Relaxed structures: InGaAs2

One point defect at a time was put into InGaAs2: In-on-Ga antisite; Ga-on-In antisite; As interstitial. The perfect cell has 36 atoms. Its lattice was held, and the atoms relaxed.

A neutral In-on-Ga antisite in InGaAs2 (P3m1), 36-atom cell, relaxed in PBEsol:
{"group": "R3m", "cell": {"a": 12.42, "c": 20.535}, "sites": [["As", "3a", 0, 0, 0.101], ["As", "3a", 0, 0, 0.4352], ["As", "3a", 0, 0, 0.762], ["As", "9b", 0.0997, 0.5498, 0.5944], ["As", "9b", 0.1102, 0.5551, 0.2575], ["As", "9b", 0.111, 0.2221, 0.2585], ["As", "18c", 0.0013, 0.3343, 0.4356], ["Ga", "3a", 0, 0, 0.2208], ["Ga", "3a", 0, 0, 0.5549], ["Ga", "18c", 0.0006, 0.3352, 0.8882], ["In", "3a", 0, 0, 0.8887], ["In", "9b", 0.1089, 0.5544, 0.7221], ["In", "9b", 0.1089, 0.5545, 0.3853], ["In", "9b", 0.1111, 0.2221, 0.3869]]}

A neutral Ga-on-In antisite in InGaAs2 (P3m1), 36-atom cell, relaxed in PBEsol:
{"group": "R3m", "cell": {"a": 12.42, "c": 20.535}, "sites": [["As", "3a", 0, 0, 0.0364], ["As", "3a", 0, 0, 0.3699], ["As", "3a", 0, 0, 0.7099], ["As", "9b", 0.2113, 0.1057, 0.8767], ["As", "9b", 0.2219, 0.1109, 0.5473], ["As", "9b", 0.222, 0.111, 0.213], ["As", "18c", 0.0009, 0.3341, 0.7027], ["Ga", "3a", 0, 0, 0.8323], ["Ga", "9b", 0.2204, 0.1102, 0.9973], ["Ga", "9b", 0.2208, 0.1104, 0.6676], ["Ga", "9b", 0.2221, 0.1111, 0.3326], ["In", "3a", 0, 0, 0.1646], ["In", "3a", 0, 0, 0.4983], ["In", "18c", 0.0013, 0.3345, 0.4982]]}

A neutral As interstitial in InGaAs2 (P3m1), 36-atom cell, spin-polarized, relaxed in PBEsol:
37
Lattice="0 -7.1705 -6.8449 6.2098 3.5852 -6.8449 6.2098 -3.5852 6.8449" pbc="T T T"
In 6.214 -3.585 -10.498
As 5.146 -4.391 -8.045
As 6.373 -2.264 -8.042
Ga 6.193 -6.148 -6.752
Ga 2.109 -6.011 -6.831
Ga 10.331 -5.964 -6.834
Ga 4.02 -2.32 -6.793
Ga 8.421 -2.291 -6.751
Ga 6.259 1.179 -6.83
As 2.164 -5.967 -4.38
As 10.301 -5.947 -4.402
As 4.199 -2.424 -4.37
As 6.249 1.111 -4.379
As 6.255 -6.011 -4.325
As 8.334 -2.41 -4.325
In 6.259 -3.613 -3.369
In 4.183 -7.195 -3.349
In 8.323 -7.217 -3.336
In 2.121 -3.591 -3.343
In 10.411 -3.599 -3.336
In 4.171 -0.041 -3.343
In 8.323 -0.024 -3.349
As 4.156 -7.168 -0.727
As 8.21 -7.18 -0.714
As 6.238 -3.602 -0.72
As 2.183 -3.51 -0.71
As 10.322 -3.519 -0.714
As 4.131 -0.138 -0.71
As 8.286 -0.015 -0.727
Ga 6.188 -5.979 0.068
Ga 4.205 -2.429 0.089
Ga 8.271 -2.368 0.068
As 6.255 -5.986 2.523
As 4.189 -2.419 2.532
As 8.311 -2.425 2.523
In 6.248 -3.608 3.529
As 6.21 -3.586 6.155
